Relaxed structures: BaSrCd2O2S2

In BaSrCd2O2S2, every Cd atom was replaced by Ca or Zn. Each began in the structure of BaSrCd2O2S2, and the atoms and the lattice relaxed within its symmetry.

BaSrCd2O2S2 (P3m1), relaxed in PBEsol:
{"group": "P3m1", "cell": {"a": 4.087, "c": 12.197}, "sites": [["Ba", "1a", 0, 0, 0.9979], ["Cd", "1c", "2/3", "1/3", 0.2715], ["Cd", "1c", "2/3", "1/3", 0.7558], ["O", "1c", "2/3", "1/3", 0.4449], ["O", "1c", "2/3", "1/3", 0.9294], ["S", "1a", 0, 0, 0.6757], ["S", "1b", "1/3", "2/3", 0.1917], ["Sr", "1b", "1/3", "2/3", 0.4975]]}

BaSrCd2O2S2 (P3m1), relaxed in r2SCAN+D3(BJ):
{"group": "P3m1", "cell": {"a": 4.107, "c": 12.27}, "sites": [["Ba", "1a", 0, 0, 0.9978], ["Cd", "1c", "2/3", "1/3", 0.2724], ["Cd", "1c", "2/3", "1/3", 0.7555], ["O", "1c", "2/3", "1/3", 0.4448], ["O", "1c", "2/3", "1/3", 0.9282], ["S", "1a", 0, 0, 0.6753], ["S", "1b", "1/3", "2/3", 0.1925], ["Sr", "1b", "1/3", "2/3", 0.4979]]}

BaSrCa2O2S2 (P3m1), relaxed in PBEsol:
{"group": "P3m1", "cell": {"a": 4.136, "c": 12.887}, "sites": [["Ba", "1a", 0, 0, 0.004], ["Ca", "1c", "2/3", "1/3", 0.2764], ["Ca", "1c", "2/3", "1/3", 0.7617], ["O", "1c", "2/3", "1/3", 0.4413], ["O", "1c", "2/3", "1/3", 0.9269], ["S", "1a", 0, 0, 0.6667], ["S", "1b", "1/3", "2/3", 0.1811], ["Sr", "1b", "1/3", "2/3", 0.5063]]}

BaSrZn2O2S2 (P3m1), relaxed in PBEsol:
{"group": "P3m1", "cell": {"a": 3.95, "c": 11.689}, "sites": [["Ba", "1a", 0, 0, 0.9963], ["O", "1c", "2/3", "1/3", 0.4348], ["O", "1c", "2/3", "1/3", 0.9167], ["S", "1a", 0, 0, 0.6873], ["S", "1b", "1/3", "2/3", 0.2053], ["Sr", "1b", "1/3", "2/3", 0.4953], ["Zn", "1c", "2/3", "1/3", 0.2736], ["Zn", "1c", "2/3", "1/3", 0.7551]]}

BaSrZn2O2S2 (P3m1), relaxed in r2SCAN+D3(BJ):
{"group": "P3m1", "cell": {"a": 3.963, "c": 11.755}, "sites": [["Ba", "1a", 0, 0, 0.9963], ["O", "1c", "2/3", "1/3", 0.4344], ["O", "1c", "2/3", "1/3", 0.9152], ["S", "1a", 0, 0, 0.687], ["S", "1b", "1/3", "2/3", 0.2063], ["Sr", "1b", "1/3", "2/3", 0.4959], ["Zn", "1c", "2/3", "1/3", 0.2745], ["Zn", "1c", "2/3", "1/3", 0.7548]]}

BaSrCa2O2S2 (P3m1), held on the lattice of BaSrCd2O2S2, relaxed in r2SCAN:
{"group": "P3m1", "cell": {"a": 4.123, "c": 12.359}, "sites": [["Ba", "1a", 0, 0, 0.0027], ["Ca", "1c", "2/3", "1/3", 0.2753], ["Ca", "1c", "2/3", "1/3", 0.7583], ["O", "1c", "2/3", "1/3", 0.4451], ["O", "1c", "2/3", "1/3", 0.9285], ["S", "1a", 0, 0, 0.6661], ["S", "1b", "1/3", "2/3", 0.1828], ["Sr", "1b", "1/3", "2/3", 0.5053]]}

BaSrCa2O2S2 (P3m1), held on the lattice of BaSrCd2O2S2, relaxed in PBEsol:
{"group": "P3m1", "cell": {"a": 4.087, "c": 12.197}, "sites": [["Ba", "1a", 0, 0, 0.003], ["Ca", "1c", "2/3", "1/3", 0.275], ["Ca", "1c", "2/3", "1/3", 0.7582], ["O", "1c", "2/3", "1/3", 0.446], ["O", "1c", "2/3", "1/3", 0.9297], ["S", "1a", 0, 0, 0.6653], ["S", "1b", "1/3", "2/3", 0.1816], ["Sr", "1b", "1/3", "2/3", 0.5056]]}
